Relaxed structures: SiO2

Films of SiO2 with (110) faces were cut to different thicknesses. Each has the bulk's composition, and bare surfaces. The in-plane lattice was held at the bulk's, and all atoms relaxed.

The (110) surface of SiO2 (P42/mnm), 6.0 Å film, relaxed in PBE (GPAW):
12
Lattice="2.7043 0 0 0 6.0093 0 0 0 18.3067" pbc="T T F"
O 0 0 6.371
Si 1.352 0 7.365
O 1.352 1.89 7.544
O 1.352 4.119 7.544
Si 0 3.005 7.895
O 0 0 8.725
O 0 3.005 9.582
Si 0 0 10.412
O 1.352 1.115 10.763
O 1.352 4.895 10.763
Si 1.352 3.005 10.942
O 0 3.005 11.935

The (110) surface of SiO2 (P42/mnm), 9.0 Å film, relaxed in PBE (GPAW):
18
Lattice="2.7043 0 0 0 6.0093 0 0 0 21.3003" pbc="T T F"
O 0 0 6.475
Si 1.352 0 7.491
O 1.352 1.9 7.514
O 1.352 4.109 7.514
Si 0 3.005 7.771
O 0 0 8.819
O 0 3.005 9.493
Si 0 0 10.65
O 1.352 1.196 10.65
Si 1.352 3.005 10.65
O 1.352 4.813 10.65
O 0 3.005 11.807
O 0 0 12.481
Si 0 3.005 13.529
Si 1.352 0 13.809
O 1.352 1.9 13.786
O 1.352 4.109 13.786
O 0 0 14.826

The (110) surface of SiO2 (P42/mnm), 12.0 Å film, relaxed in PBE (GPAW):
24
Lattice="2.7043 0 0 0 6.0093 0 0 0 24.2938" pbc="T T F"
O 0 0 6.406
Si 1.352 0 7.416
O 1.352 1.898 7.51
O 1.352 4.112 7.51
Si 0 3.005 7.802
O 0 0 8.749
O 0 3.005 9.515
Si 0 0 10.516
O 1.352 1.171 10.621
O 1.352 4.839 10.621
Si 1.352 3.005 10.727
O 0 3.005 11.841
O 0 0 12.452
Si 1.352 0 13.567
O 1.352 1.834 13.673
O 1.352 4.175 13.673
Si 0 3.005 13.778
O 0 0 14.779
O 0 3.005 15.545
Si 0 0 16.492
O 1.352 1.107 16.784
O 1.352 4.902 16.784
Si 1.352 3.005 16.878
O 0 3.005 17.888

The (110) surface of SiO2 (P42/mnm), 15.0 Å film, relaxed in PBE (GPAW):
30
Lattice="2.7043 0 0 0 6.0093 0 0 0 27.2874" pbc="T T F"
O 0 0 6.427
Si 1.352 0 7.439
O 1.352 1.899 7.503
O 1.352 4.111 7.503
Si 0 3.005 7.78
O 0 0 8.771
O 0 3.005 9.496
Si 0 0 10.561
O 1.352 1.177 10.629
O 1.352 4.832 10.629
Si 1.352 3.005 10.688
O 0 3.005 11.809
O 0 0 12.473
Si 1.352 0 13.644
O 1.352 1.851 13.644
Si 0 3.005 13.644
O 1.352 4.159 13.644
O 0 0 14.814
O 0 3.005 15.478
Si 1.352 3.005 16.6
Si 0 0 16.726
O 1.352 1.177 16.659
O 1.352 4.832 16.659
O 0 3.005 17.791
O 0 0 18.517
Si 0 3.005 19.507
Si 1.352 0 19.849
O 1.352 1.899 19.784
O 1.352 4.111 19.784
O 0 0 20.861
